Relaxed structures: MgVO3

In MgVO3, one V atom in 8 was replaced by Mn, Cd or W. All runs used one cell of 40 atoms, in which the atoms and the lattice relaxed.

Mn substituting for V in MgVO3 (Cmcm), 1 in 8, spin-polarized, relaxed in HSE06:
40
Lattice="-5.2906 0.0101 5.2609 5.1919 -0.149 5.1616 -0.2043 9.9875 5.0752" pbc="T T T"
Mg -0.085 0.741 2.625
O -0.089 2.661 2.676
V -0.066 4.295 2.653
O 1.186 4.997 3.949
O 3.815 0.266 4.024
O -1.29 4.992 3.97
Mg -0.288 9.252 5.045
V 2.508 0.546 5.14
V -2.721 0.669 5.229
O -2.638 2.295 5.23
Mg 2.507 4.148 5.242
O 2.352 2.152 5.265
Mg -2.688 4.249 5.251
V -0.058 5.71 5.264
O -0.022 7.346 5.317
O -4.048 0.109 6.523
O 3.902 4.86 6.516
O 1.171 4.966 6.548
O -4.093 4.947 6.584
O -1.316 5.005 6.562
Mn 2.234 9.13 7.527
O -0.053 2.579 7.704
O -2.856 7.624 7.746
V -2.923 9.252 7.7
Mg -0.141 0.647 7.78
V -0.081 4.209 7.814
Mg -2.713 5.683 7.882
Mg 2.567 5.755 7.871
O 2.821 7.617 8.122
O -1.667 9.947 8.982
O 1.078 9.856 9.025
O 1.133 4.881 9.139
O -1.368 4.793 9.158
Mg -0.344 9.078 10.288
V -0.139 5.529 10.447
O -0.214 7.158 10.371
O 3.475 9.83 11.536
O 1.06 9.853 11.547
O -1.72 9.799 11.575
O 1.018 9.805 14.15

Mn substituting for V in MgVO3 (Cmcm), 1 in 8, spin-polarized, relaxed in PBEsol:
40
Lattice="-5.2914 0.0052 5.2672 5.1718 -0.122 5.1469 -0.1826 10.0413 5.0937" pbc="T T T"
Mg -0.061 0.742 2.641
O -0.082 2.682 2.7
V -0.062 4.325 2.66
O 1.178 5.054 3.944
O 3.802 0.217 3.96
O -1.29 5.018 3.969
Mg -0.276 9.331 5.07
V 2.478 0.582 5.169
V -2.7 0.652 5.247
O 2.328 2.221 5.246
Mg 2.49 4.165 5.232
O -2.591 2.295 5.256
Mg -2.675 4.243 5.26
V -0.066 5.754 5.259
O -0.034 7.399 5.299
O -4.018 0.153 6.522
O 3.89 4.904 6.505
O 1.156 5.015 6.546
O -4.087 4.951 6.593
O -1.322 5.055 6.56
Mn 2.281 9.242 7.601
O -0.074 2.615 7.688
V -2.886 9.326 7.731
Mg -0.174 0.666 7.79
V -0.093 4.254 7.806
O -2.836 7.68 7.769
Mg -2.718 5.744 7.885
Mg 2.543 5.815 7.856
O 2.811 7.67 8.096
O 1.085 9.86 9.018
O -4.119 10.031 9.035
O -1.639 10.012 9.019
O 1.121 4.906 9.136
O -1.376 4.828 9.151
Mg -0.302 9.116 10.301
V -0.151 5.546 10.443
O -0.213 7.185 10.381
O -1.711 9.842 11.572
O 1.043 9.912 11.595
O 3.506 9.912 11.579

Mn substituting for V in MgVO3 (Cmcm), 1 in 8, spin-polarized, relaxed in r2SCAN:
40
Lattice="-5.2905 0.0116 5.2746 5.1772 -0.1559 5.1603 -0.219 10.004 5.0764" pbc="T T T"
Mg -0.086 0.731 2.629
O -0.107 2.65 2.688
V -0.075 4.297 2.657
O 3.796 0.24 3.994
O -1.302 5.006 3.974
O 1.177 5.013 3.95
Mg -0.313 9.276 5.042
V 2.486 0.548 5.146
V -2.722 0.668 5.244
O -2.631 2.308 5.243
Mg 2.489 4.149 5.242
O 2.326 2.175 5.263
Mg -2.692 4.259 5.259
V -0.067 5.73 5.27
O -0.025 7.379 5.328
O -4.047 0.117 6.536
O 3.88 4.869 6.519
O -4.096 4.944 6.595
O -1.329 5.021 6.57
O 1.161 4.977 6.553
Mn 2.229 9.148 7.538
O -0.063 2.567 7.697
V -2.939 9.265 7.707
Mg -0.155 0.641 7.794
V -0.094 4.21 7.817
O -2.875 7.624 7.751
Mg -2.722 5.687 7.896
Mg 2.548 5.76 7.871
O 2.817 7.627 8.126
O 1.048 9.855 9.013
O -1.684 9.962 8.995
O 1.121 4.887 9.145
O -1.384 4.787 9.169
Mg -0.363 9.088 10.289
O -0.232 7.176 10.381
V -0.156 5.533 10.458
O 3.452 9.835 11.543
O -1.747 9.804 11.586
O 1.019 9.862 11.56
O 0.99 9.82 14.165

Cd substituting for V in MgVO3 (Cmcm), 1 in 8, spin-polarized, relaxed in HSE06:
40
Lattice="-5.0264 0.3903 5.0092 5.3599 -0.0131 5.3438 -0.2271 10.2465 5.5456" pbc="T T T"
O 1.177 0.044 1.51
V 0.014 4.434 2.728
O -0.045 2.805 2.795
Mg -0.089 0.877 2.878
O -1.159 5.322 3.942
O -3.86 0.342 3.976
O 1.229 0.319 4.315
O 3.776 0.056 4.388
O -2.688 2.602 5.118
Mg -2.525 4.556 5.193
V 0.08 5.956 5.306
V 2.492 0.73 5.445
V -2.556 1.003 5.399
Mg 2.672 4.341 5.398
O 2.558 2.353 5.515
O -0.146 7.577 5.507
Mg -0.422 9.519 5.804
O -1.258 0.843 6.495
O -1.096 5.148 6.559
O 1.398 5.342 6.604
O 3.816 0.201 6.872
Mg 2.918 6.078 7.835
Mg -2.387 6.177 7.793
V 0.217 4.632 7.915
Mg 0.092 1.083 8.003
O 0.255 3.01 8.045
O -2.75 8.046 8.192
V -2.926 9.676 8.326
Cd 2.097 9.011 8.617
O -3.745 5.435 9.073
O -0.976 5.511 9.128
O 1.507 5.354 9.183
O -1.697 10.288 9.703
O 0.454 7.82 10.269
V 0.329 6.167 10.418
Mg -0.503 9.364 11.236
O -0.88 5.388 11.679
O 1.575 5.524 11.777
O 1.145 10.251 12.323
O -1.672 8.278 12.453

Cd substituting for V in MgVO3 (Cmcm), 1 in 8, spin-polarized, relaxed in PBEsol:
40
Lattice="-5.0826 0.3546 5.064 5.3291 -0.0038 5.3107 -0.2286 10.2732 5.5321" pbc="T T T"
O 1.179 0.154 1.451
O -1.513 0.16 1.551
V -0.013 4.436 2.754
Mg -0.042 0.845 2.927
O -0.063 2.799 2.877
O -3.86 0.294 3.985
O -1.188 5.338 3.96
O 1.212 0.118 4.308
O 3.81 0.113 4.343
O -2.712 2.631 5.073
Mg -2.56 4.559 5.212
V 0.044 5.98 5.315
V -2.6 1.015 5.387
Mg 2.617 4.314 5.395
V 2.489 0.714 5.496
O 2.451 2.363 5.503
O -0.147 7.616 5.489
Mg -0.389 9.565 5.757
O -1.275 0.826 6.484
O -1.146 5.204 6.585
O 1.346 5.348 6.604
Mg 2.86 6.133 7.816
Mg -2.466 6.172 7.839
V 0.164 4.655 7.922
Mg 0.028 1.081 8.006
O 0.227 3.024 8.018
O -2.798 8.06 8.226
V -2.935 9.707 8.304
Cd 2.196 9.15 8.531
O -3.835 5.453 9.125
O -1.069 5.436 9.165
O 1.438 5.384 9.177
O -1.73 10.304 9.664
O 0.296 7.731 10.372
V 0.221 6.091 10.461
Mg -0.531 9.382 11.209
O -0.996 5.334 11.737
O 1.472 5.444 11.806
O 1.076 10.244 12.342
O -1.756 8.28 12.418

Cd substituting for V in MgVO3 (Cmcm), 1 in 8, spin-polarized, relaxed in r2SCAN:
40
Lattice="-5.0028 0.4124 4.9933 5.3679 -0.0136 5.3601 -0.2316 10.2678 5.5658" pbc="T T T"
O 1.165 0.012 1.539
V 0.021 4.451 2.724
O -0.045 2.81 2.777
Mg -0.094 0.885 2.877
O -1.15 5.344 3.939
O -3.856 0.351 3.974
O 1.214 0.367 4.322
O 3.77 0.021 4.396
O -2.705 2.629 5.111
Mg -2.515 4.569 5.189
V 0.091 5.964 5.315
V -2.549 1.015 5.405
Mg 2.689 4.355 5.406
V 2.497 0.746 5.451
O 2.598 2.386 5.53
O -0.164 7.594 5.545
Mg -0.443 9.526 5.84
O -1.23 0.869 6.498
O -1.08 5.127 6.561
O 1.419 5.355 6.612
O 3.827 0.214 6.891
Mg 2.935 6.098 7.848
Mg -2.352 6.205 7.78
V 0.242 4.64 7.928
Mg 0.106 1.083 8.009
O 0.284 3.008 8.088
O -2.745 8.059 8.215
V -2.926 9.701 8.346
Cd 2.06 8.994 8.672
O -3.709 5.456 9.061
O -0.944 5.564 9.123
O 1.535 5.38 9.191
O -1.695 10.309 9.724
O 0.502 7.899 10.25
V 0.365 6.224 10.414
Mg -0.487 9.417 11.25
O -0.842 5.436 11.674
O 1.614 5.581 11.778
O 1.149 10.268 12.354
O -1.647 8.326 12.46

W substituting for V in MgVO3 (Cmcm), 1 in 8, spin-polarized, relaxed in HSE06:
{"group": "Fmm2", "cell": {"a": 10.458, "b": 10.54, "c": 20.26}, "sites": [["Mg", "4a", 0, 0, 0.2113], ["Mg", "4a", 0, 0, 0.7064], ["Mg", "8b", 0.25, 0.25, 0.0306], ["Mg", "8c", 0, 0.2465, 0.4552], ["Mg", "8d", 0.2495, 0, 0.7811], ["O", "4a", 0, 0, 0.1167], ["O", "4a", 0, 0, 0.6108], ["O", "8b", 0.25, 0.25, 0.1276], ["O", "8c", 0, 0.2494, 0.8591], ["O", "8d", 0.2411, 0, 0.3768], ["O", "16e", 0.1243, 0.1183, 0.4951], ["O", "16e", 0.1251, 0.1314, 0.7434], ["O", "16e", 0.1256, 0.1324, 0.2444], ["O", "16e", 0.1268, 0.1206, 0.9889], ["V", "4a", 0, 0, 0.5302], ["V", "8b", 0.25, 0.25, 0.2085], ["V", "8c", 0, 0.2492, 0.7785], ["V", "8d", 0.2468, 0, 0.4576], ["W", "4a", 0, 0, 0.0312]]}

W substituting for V in MgVO3 (Cmcm), 1 in 8, spin-polarized, relaxed in PBEsol:
{"group": "Fmm2", "cell": {"a": 10.451, "b": 10.525, "c": 20.367}, "sites": [["Mg", "4a", 0, 0, 0.21], ["Mg", "4a", 0, 0, 0.7064], ["Mg", "8b", 0.25, 0.25, 0.0313], ["Mg", "8c", 0, 0.2436, 0.4545], ["Mg", "8d", 0.2499, 0, 0.7817], ["O", "4a", 0, 0, 0.115], ["O", "4a", 0, 0, 0.6114], ["O", "8b", 0.25, 0.25, 0.1273], ["O", "8c", 0, 0.2498, 0.3591], ["O", "8d", 0.2403, 0, 0.3768], ["O", "16e", 0.1248, 0.1181, 0.4955], ["O", "16e", 0.1251, 0.1216, 0.9895], ["O", "16e", 0.1252, 0.1318, 0.7436], ["O", "16e", 0.1254, 0.1324, 0.2439], ["V", "4a", 0, 0, 0.5304], ["V", "8b", 0.25, 0.25, 0.2086], ["V", "8c", 0, 0.2495, 0.7782], ["V", "8d", 0.2476, 0, 0.4581], ["W", "4a", 0, 0, 0.0295]]}

W substituting for V in MgVO3 (Cmcm), 1 in 8, spin-polarized, relaxed in r2SCAN:
{"group": "Fmm2", "cell": {"a": 10.488, "b": 10.52, "c": 20.316}, "sites": [["Mg", "4a", 0, 0, 0.2118], ["Mg", "4a", 0, 0, 0.7063], ["Mg", "8b", 0.25, 0.25, 0.0307], ["Mg", "8c", 0, 0.2466, 0.4554], ["Mg", "8d", 0.2495, 0, 0.7807], ["O", "4a", 0, 0, 0.1171], ["O", "4a", 0, 0, 0.6111], ["O", "8b", 0.25, 0.25, 0.1269], ["O", "8c", 0, 0.2474, 0.8598], ["O", "8d", 0.2394, 0, 0.3753], ["O", "16e", 0.1242, 0.1192, 0.4947], ["O", "16e", 0.125, 0.1311, 0.7431], ["O", "16e", 0.1254, 0.1323, 0.2443], ["O", "16e", 0.1263, 0.1196, 0.9905], ["V", "4a", 0, 0, 0.53], ["V", "8b", 0.25, 0.25, 0.2083], ["V", "8c", 0, 0.2487, 0.7787], ["V", "8d", 0.246, 0, 0.457], ["W", "4a", 0, 0, 0.0316]]}
